Relaxed structures: NbMoSeTe3

One point defect at a time was put into NbMoSeTe3: Mo-on-Se antisite; F interstitial. The perfect cell has 24 atoms. Its lattice was held, and the atoms relaxed.

A neutral Mo-on-Se antisite in NbMoSeTe3 (P3m1), 24-atom cell, spin-polarized, relaxed in r2SCAN+rVV10:
{"group": "P3m1", "cell": {"a": 7.121, "c": 13.854}, "sites": [["Mo", "1c", "2/3", "1/3", 0.2458], ["Mo", "1c", "2/3", "1/3", 0.8426], ["Mo", "3d", 0.1666, 0.3333, 0.2448], ["Nb", "1a", 0, 0, 0.7623], ["Nb", "3d", 0.026, 0.513, 0.7647], ["Se", "3d", 0.165, 0.3301, 0.883], ["Te", "1a", 0, 0, 0.116], ["Te", "1a", 0, 0, 0.3736], ["Te", "1c", "2/3", "1/3", 0.6411], ["Te", "3d", 0, 0.5, 0.3744], ["Te", "3d", 0.1642, 0.3284, 0.6232], ["Te", "3d", 0.501, 0.0021, 0.1161]]}

A neutral Mo-on-Se antisite in NbMoSeTe3 (P3m1), 24-atom cell, spin-polarized, relaxed in rVV10:
{"group": "P3m1", "cell": {"a": 7.22, "c": 13.865}, "sites": [["Mo", "1c", "2/3", "1/3", 0.2459], ["Mo", "1c", "2/3", "1/3", 0.8444], ["Mo", "3d", 0.1667, 0.3334, 0.2448], ["Nb", "1a", 0, 0, 0.762], ["Nb", "3d", 0.0268, 0.5134, 0.7649], ["Se", "3d", 0.1648, 0.3296, 0.8848], ["Te", "1a", 0, 0, 0.1139], ["Te", "1a", 0, 0, 0.3757], ["Te", "1c", "2/3", "1/3", 0.6396], ["Te", "3d", 0.1643, 0.3286, 0.6212], ["Te", "3d", 0.5, 0.0001, 0.3767], ["Te", "3d", 0.5012, 0.0024, 0.1138]]}

A neutral F interstitial in NbMoSeTe3 (P3m1), 24-atom cell, spin-polarized, relaxed in r2SCAN+rVV10:
{"group": "P3m1", "cell": {"a": 7.121, "c": 13.854}, "sites": [["F", "1a", 0, 0, 0.7622], ["Mo", "1b", "1/3", "2/3", 0.2434], ["Mo", "3d", 0.3335, 0.1668, 0.2436], ["Nb", "1c", "2/3", "1/3", 0.7642], ["Nb", "3d", 0.172, 0.3441, 0.7645], ["Se", "1b", "1/3", "2/3", 0.8823], ["Se", "3d", 0.3484, 0.1742, 0.8819], ["Te", "1b", "1/3", "2/3", 0.6238], ["Te", "1c", "2/3", "1/3", 0.1148], ["Te", "1c", "2/3", "1/3", 0.3727], ["Te", "3d", 0.1664, 0.3329, 0.1149], ["Te", "3d", 0.1667, 0.3334, 0.3726], ["Te", "3d", 0.3433, 0.1717, 0.6226]]}

A neutral F interstitial in NbMoSeTe3 (P3m1), 24-atom cell, spin-polarized, relaxed in rVV10:
{"group": "P3m1", "cell": {"a": 7.22, "c": 13.865}, "sites": [["F", "1a", 0, 0, 0.761], ["Mo", "1b", "1/3", "2/3", 0.2442], ["Mo", "3d", 0.3336, 0.1668, 0.2444], ["Nb", "1c", "2/3", "1/3", 0.764], ["Nb", "3d", 0.1732, 0.3463, 0.7641], ["Se", "1b", "1/3", "2/3", 0.8837], ["Se", "3d", 0.3479, 0.174, 0.8828], ["Te", "1b", "1/3", "2/3", 0.6211], ["Te", "1c", "2/3", "1/3", 0.1132], ["Te", "1c", "2/3", "1/3", 0.3755], ["Te", "3d", 0.1664, 0.3327, 0.1133], ["Te", "3d", 0.1666, 0.3333, 0.3755], ["Te", "3d", 0.3428, 0.1714, 0.6201]]}
